Ga3Al2PSb4 (Cm)

Ga3Al2PSb4 was modelled from Ga3Al2PAs4 (Cm; itself made from GaAs by substitution) by replacing As by Sb.

How was it computed?
The geometry is from PBE (VASP, 450 eV cutoff) under symmetry constraints. Single-point runs followed with the hybrid HSE06@PBE (GPAW) and r2SCAN (GPAW). Values from the machine-learned potential PET-OMat-S follow a separate relaxation.

Computing times, on virtual CPUs of a shared server
Method | k-points | One run
PBE (VASP) | 7×7×5 | not given
r2SCAN (GPAW) | 7×7×5 | 25 min on 8 CPUs
HSE06@PBE (GPAW) | 4×4×3 | 14 min on 4 CPUs
PET-OMat-S | n/a | under 1 s on 1 CPU
One run is the wall time to compute the 10-atom cell from scratch, at fixed geometry with those k-points, plus any analysis of its bands, orbitals and charges, which differs between methods.

The formation energy's elemental references include orthorhombic P.

What does the calculation predict?
Property | Method and value
Band gap (eV) | PBE gives 0.13, HSE06@PBE gives 0.70, r2SCAN gives 0.48
Formation energy (eV/atom) | PBE gives −0.194, PET-OMat-S gives −0.180
Volume per atom (Å³) | PBE gives 28.04, PET-OMat-S gives 28.05
Bulk modulus (GPa) | PET-OMat-S gives 50

The PBE gap is so narrow that the bands may be crossed or inverted.

What is known of its stability?
At 0 K, PET-OMat-S finds no imaginary vibration in a supercell of 20 atoms.

Where are the atoms?
The crystal is monoclinic (Cm). Its primitive cell in extended XYZ format, in Å:
10
Lattice="11.1766 -2.1517 0.0046 11.1766 2.1517 0.0046 -1.6534 0 5.8296" pbc="T T T"
Al 20.49 0 5.709
Al 12.448 0 3.458
P 19.042 0 3.803
Ga 4.148 0 1.115
Ga 16.798 0 4.674
Ga 8.217 0 2.545
Sb 10.67 0 1.443
Sb 0.734 0 4.932
Sb 15.008 0 2.655
Sb 6.706 0 0.323